Relaxed structures: Ga3NO3

Films of Ga3NO3 with (0001) faces were cut to different thicknesses. Each has the bulk's composition, and bare surfaces. Indices refer to the conventional cell of the ordered crystal (P63/m). The in-plane lattice was held at the bulk's, and all atoms relaxed.

The (0001) surface of Ga3NO3 (P63/m), 4.7 Å film, relaxed in PBEsol (VASP):
21
Lattice="8.2417 0 0 -4.1208 7.1375 0 0 0 16.1093" pbc="T T F"
N 4.121 2.379 6.05
O 0.842 2.163 6.536
O -2.668 5.326 6.536
O 1.826 6.785 6.536
Ga 5.553 1.343 6.627
Ga 2.507 1.657 6.627
Ga 4.302 4.138 6.627
O 2.878 0.44 8.055
O 6.421 2.272 8.055
Ga 0.06 2.921 8.055
O 3.063 4.425 8.055
N 0 4.758 8.055
Ga -1.621 5.625 8.055
Ga 1.561 5.729 8.055
Ga 5.553 1.343 9.482
Ga 2.507 1.657 9.482
Ga 4.302 4.138 9.482
O 0.842 2.163 9.574
O -2.668 5.326 9.574
O 1.826 6.785 9.574
N 4.121 2.379 10.06

The (0001) surface of Ga3NO3 (P63/m), 6.2 Å film, relaxed in PBEsol (VASP):
28
Lattice="8.2417 0 0 -4.1208 7.1375 0 0 0 17.6639" pbc="T T F"
N 4.121 2.379 6.058
O 1.023 2.315 6.492
O -2.628 5.094 6.492
O 1.604 6.866 6.492
Ga 5.567 1.461 6.75
Ga 2.603 1.586 6.75
Ga 4.193 4.09 6.75
Ga 0.153 2.94 7.941
Ga -1.651 5.534 7.941
Ga 1.498 5.8 7.941
O 2.575 0.288 8.066
O 6.705 2.086 8.066
O 3.083 4.764 8.066
N 0 4.758 8.271
N 4.121 2.379 9.393
O 1.038 2.374 9.598
O -2.584 5.052 9.598
O 1.546 6.85 9.598
Ga 2.623 1.337 9.723
Ga 5.772 1.603 9.723
Ga 3.967 4.197 9.723
Ga -0.072 3.047 10.914
Ga 1.518 5.551 10.914
Ga -1.446 5.676 10.914
O 2.517 0.271 11.172
O 6.748 2.044 11.172
O 3.098 4.822 11.172
N 0 4.758 11.606

The (0001) surface of Ga3NO3 (P63/m), 7.8 Å film, relaxed in PBEsol (VASP):
35
Lattice="8.2417 0 0 -4.1208 7.1375 0 0 0 19.2185" pbc="T T F"
N 4.121 2.379 6.069
O 0.961 2.178 6.525
O -2.715 5.216 6.525
O 1.754 6.881 6.525
Ga 5.601 1.46 6.686
Ga 2.585 1.557 6.686
Ga 4.177 4.121 6.686
O 2.708 0.278 8.037
O 6.647 2.206 8.037
Ga 0.181 2.943 7.986
O 3.008 4.653 8.037
N 0 4.758 7.995
Ga -1.663 5.51 7.986
Ga 1.482 5.823 7.986
Ga 2.598 1.317 9.609
Ga 5.802 1.591 9.609
O 0.948 2.214 9.609
N 4.121 2.379 9.609
Ga 3.963 4.229 9.609
O -2.678 5.21 9.609
O 1.73 6.852 9.609
O 2.708 0.278 11.182
O 6.647 2.206 11.182
Ga 0.181 2.943 11.232
O 3.008 4.653 11.182
N 0 4.758 11.223
Ga -1.663 5.51 11.232
Ga 1.482 5.823 11.232
Ga 5.601 1.46 12.533
Ga 2.585 1.557 12.533
Ga 4.177 4.121 12.533
O 0.961 2.178 12.694
O -2.715 5.216 12.694
O 1.754 6.881 12.694
N 4.121 2.379 13.149
